Relaxed structures: Co5Cu2

Films of Co5Cu2 with (11-20) faces were cut to different thicknesses. Each has the bulk's composition, and bare surfaces. Indices refer to the conventional cell of the ordered crystal (R-3m). On the cubic axes of the simpler crystal in which Co and Cu aren't told apart, (11-20) is of the type {110}. The in-plane lattice was held at the bulk's, and all atoms relaxed.

The (11-20) surface of Co5Cu2 (R-3m), 3.7 Å film, spin-polarized, relaxed in r2SCAN:
21
Lattice="14.4905 0.0098 0 -0.4267 4.271 0 0 0 15.462" pbc="T T F"
Cu 11.203 1.841 6.508
Cu 2.861 2.44 6.508
Co 7.245 0.005 6.626
Co 13.456 0.652 6.628
Co 5.13 1.257 6.615
Co 8.934 3.024 6.615
Co 0.608 3.628 6.628
Cu 3.083 0.306 7.731
Co 9.233 0.877 7.731
Co 0.892 1.478 7.731
Co 7.032 2.14 7.731
Co 13.172 2.803 7.731
Co 4.831 3.404 7.731
Cu 10.981 3.975 7.731
Co 7.245 0.005 8.836
Co 13.456 0.652 8.834
Co 5.13 1.257 8.847
Co 8.934 3.024 8.847
Co 0.608 3.628 8.834
Cu 11.203 1.841 8.954
Cu 2.861 2.44 8.954

The (11-20) surface of Co5Cu2 (R-3m), 3.7 Å film, spin-polarized, relaxed in PBEsol:
21
Lattice="14.2999 0.0004 0 -0.4239 4.2425 0 0 0 15.462" pbc="T T F"
Cu 11.049 1.825 6.517
Cu 2.827 2.418 6.517
Co 7.15 0 6.608
Co 13.273 0.592 6.622
Co 5.049 1.198 6.626
Co 8.827 3.045 6.626
Co 0.603 3.651 6.622
Cu 3.042 0.294 7.731
Co 9.051 0.894 7.731
Co 0.833 1.498 7.731
Co 6.938 2.121 7.731
Co 13.043 2.745 7.731
Co 4.825 3.349 7.731
Cu 10.834 3.949 7.731
Co 13.273 0.592 8.84
Co 5.049 1.198 8.836
Co 8.827 3.045 8.836
Co 0.603 3.651 8.84
Co 7.15 0 8.854
Cu 11.049 1.825 8.945
Cu 2.827 2.418 8.945

The (11-20) surface of Co5Cu2 (R-3m), 4.9 Å film, spin-polarized, relaxed in r2SCAN:
28
Lattice="14.4905 0.0098 0 -0.4267 4.271 0 0 0 16.693" pbc="T T F"
Cu 11.203 1.848 6.532
Cu 2.861 2.432 6.532
Co 13.464 0.631 6.647
Co 5.115 1.197 6.648
Co 8.949 3.084 6.648
Co 0.6 3.65 6.647
Co 7.245 0.005 6.652
Cu 3.08 0.295 7.655
Co 9.176 0.945 7.654
Co 0.854 1.514 7.678
Co 7.032 2.14 7.7
Co 13.21 2.767 7.678
Co 4.888 3.335 7.654
Cu 10.984 3.986 7.655
Co 7.245 0.005 8.994
Co 13.423 0.632 9.015
Co 5.101 1.2 9.039
Cu 11.197 1.851 9.038
Cu 2.866 2.43 9.038
Co 8.962 3.081 9.039
Co 0.64 3.649 9.015
Co 9.162 0.949 10.045
Co 0.813 1.515 10.046
Co 7.032 2.14 10.041
Co 13.25 2.766 10.046
Co 4.902 3.332 10.045
Cu 3.074 0.297 10.161
Cu 10.989 3.984 10.161

The (11-20) surface of Co5Cu2 (R-3m), 4.9 Å film, spin-polarized, relaxed in PBEsol:
28
Lattice="14.2999 0.0004 0 -0.4239 4.2425 0 0 0 16.693" pbc="T T F"
Cu 11.049 1.833 6.524
Cu 2.827 2.41 6.524
Co 7.15 0 6.648
Co 13.276 0.603 6.652
Co 5.053 1.191 6.659
Co 8.823 3.052 6.659
Co 0.6 3.64 6.652
Cu 3.042 0.288 7.668
Co 9.051 0.925 7.679
Co 0.833 1.511 7.684
Co 6.938 2.121 7.688
Co 13.043 2.732 7.684
Co 4.825 3.318 7.679
Cu 10.834 3.955 7.668
Co 7.15 0 9.005
Co 13.255 0.611 9.009
Co 5.036 1.196 9.014
Cu 11.046 1.834 9.025
Cu 2.83 2.409 9.025
Co 8.84 3.046 9.014
Co 0.621 3.632 9.009
Co 9.035 0.93 10.034
Co 0.812 1.519 10.041
Co 6.938 2.121 10.045
Co 13.064 2.724 10.041
Co 4.841 3.312 10.034
Cu 3.039 0.289 10.169
Cu 10.837 3.954 10.169

The (11-20) surface of Co5Cu2 (R-3m), 6.2 Å film, spin-polarized, relaxed in r2SCAN:
35
Lattice="14.4905 0.0098 0 -0.4267 4.271 0 0 0 17.9241" pbc="T T F"
Cu 11.191 1.849 6.514
Cu 2.873 2.432 6.514
Co 7.245 0.005 6.639
Co 13.473 0.671 6.628
Co 5.134 1.223 6.624
Co 8.93 3.058 6.624
Co 0.59 3.61 6.628
Cu 3.079 0.294 7.663
Co 9.169 0.925 7.686
Co 0.873 1.498 7.707
Co 7.032 2.14 7.728
Co 13.191 2.783 7.707
Co 4.894 3.356 7.686
Cu 10.985 3.986 7.663
Co 7.245 0.005 8.962
Co 13.444 0.63 8.962
Co 5.095 1.188 8.962
Cu 11.18 1.84 8.962
Cu 2.884 2.441 8.962
Co 8.969 3.093 8.962
Co 0.62 3.65 8.962
Co 9.169 0.925 10.238
Co 0.873 1.498 10.217
Co 7.032 2.14 10.196
Co 13.191 2.783 10.217
Co 4.894 3.356 10.238
Cu 3.079 0.294 10.261
Cu 10.985 3.986 10.261
Co 7.245 0.005 11.285
Co 13.473 0.671 11.296
Co 5.134 1.223 11.3
Co 8.93 3.058 11.3
Co 0.59 3.61 11.296
Cu 11.191 1.849 11.41
Cu 2.873 2.432 11.41

The (11-20) surface of Co5Cu2 (R-3m), 6.2 Å film, spin-polarized, relaxed in PBEsol:
35
Lattice="14.2999 0.0004 0 -0.4239 4.2425 0 0 0 17.9241" pbc="T T F"
Cu 11.047 1.826 6.51
Cu 2.829 2.417 6.51
Co 7.15 0 6.624
Co 13.281 0.61 6.63
Co 5.053 1.205 6.642
Co 8.823 3.038 6.642
Co 0.595 3.633 6.63
Cu 3.036 0.292 7.67
Co 9.045 0.906 7.695
Co 0.826 1.504 7.699
Co 6.938 2.121 7.705
Co 13.05 2.739 7.699
Co 4.831 3.337 7.695
Cu 10.84 3.951 7.67
Co 7.15 0 8.962
Co 13.268 0.612 8.962
Co 5.034 1.188 8.962
Cu 11.044 1.828 8.962
Cu 2.832 2.415 8.962
Co 8.842 3.054 8.962
Co 0.608 3.631 8.962
Co 9.045 0.906 10.229
Co 0.826 1.504 10.225
Co 6.938 2.121 10.219
Co 13.05 2.739 10.225
Co 4.831 3.337 10.229
Cu 3.036 0.292 10.254
Cu 10.84 3.951 10.254
Co 7.15 0 11.3
Co 13.281 0.61 11.295
Co 5.053 1.205 11.282
Co 8.823 3.038 11.282
Co 0.595 3.633 11.295
Cu 11.047 1.826 11.414
Cu 2.829 2.417 11.414
